Relaxed structures: Pd3AuCu4

A uniaxial stress strained Pd3AuCu4 along [001]. Positive strain is tensile. Indices refer to the conventional cell of the ordered crystal (Pmm2). The atoms and the rest of the lattice relaxed, so that the only stress is the imposed one.

Pd3AuCu4 (Pmm2), -1% uniaxial strain along [001], relaxed in PBEsol (Quantum ESPRESSO) (doubtful):
{"group": "Pmm2", "cell": {"a": 3.837, "b": 5.316, "c": 5.221}, "sites": [["Au", "1a", 0, 0, 0.0247], ["Cu", "1a", 0, 0, 0.5111], ["Cu", "1b", 0, 0.5, 0.9893], ["Cu", "2h", 0.5, 0.2544, 0.2515], ["Pd", "1b", 0, 0.5, 0.4761], ["Pd", "2h", 0.5, 0.2515, 0.748]]}

Pd3AuCu4 (Pmm2), -2% uniaxial strain along [001], relaxed in PBEsol (Quantum ESPRESSO) (doubtful):
{"group": "Pmm2", "cell": {"a": 3.864, "b": 5.316, "c": 5.168}, "sites": [["Au", "1a", 0, 0, 0.0248], ["Cu", "1a", 0, 0, 0.5126], ["Cu", "1b", 0, 0.5, 0.9878], ["Cu", "2h", 0.5, 0.2545, 0.2513], ["Pd", "1b", 0, 0.5, 0.476], ["Pd", "2h", 0.5, 0.2516, 0.7481]]}

Pd3AuCu4 (Pmm2), -3% uniaxial strain along [001], relaxed in PBEsol (Quantum ESPRESSO) (doubtful):
{"group": "Pmm2", "cell": {"a": 3.891, "b": 5.318, "c": 5.115}, "sites": [["Au", "1a", 0, 0, 0.0249], ["Cu", "1a", 0, 0, 0.514], ["Cu", "1b", 0, 0.5, 0.9866], ["Cu", "2h", 0.5, 0.2546, 0.251], ["Pd", "1b", 0, 0.5, 0.476], ["Pd", "2h", 0.5, 0.2516, 0.7482]]}

Pd3AuCu4 (Pmm2), -3% uniaxial strain along [001], other dimensions held, relaxed in PBEsol (Quantum ESPRESSO) (doubtful):
{"group": "Pmm2", "cell": {"a": 3.81, "b": 5.316, "c": 5.115}, "sites": [["Au", "1a", 0, 0, 0.0248], ["Cu", "1a", 0, 0, 0.5121], ["Cu", "1b", 0, 0.5, 0.9886], ["Cu", "2h", 0.5, 0.2548, 0.251], ["Pd", "1b", 0, 0.5, 0.4763], ["Pd", "2h", 0.5, 0.2517, 0.7481]]}
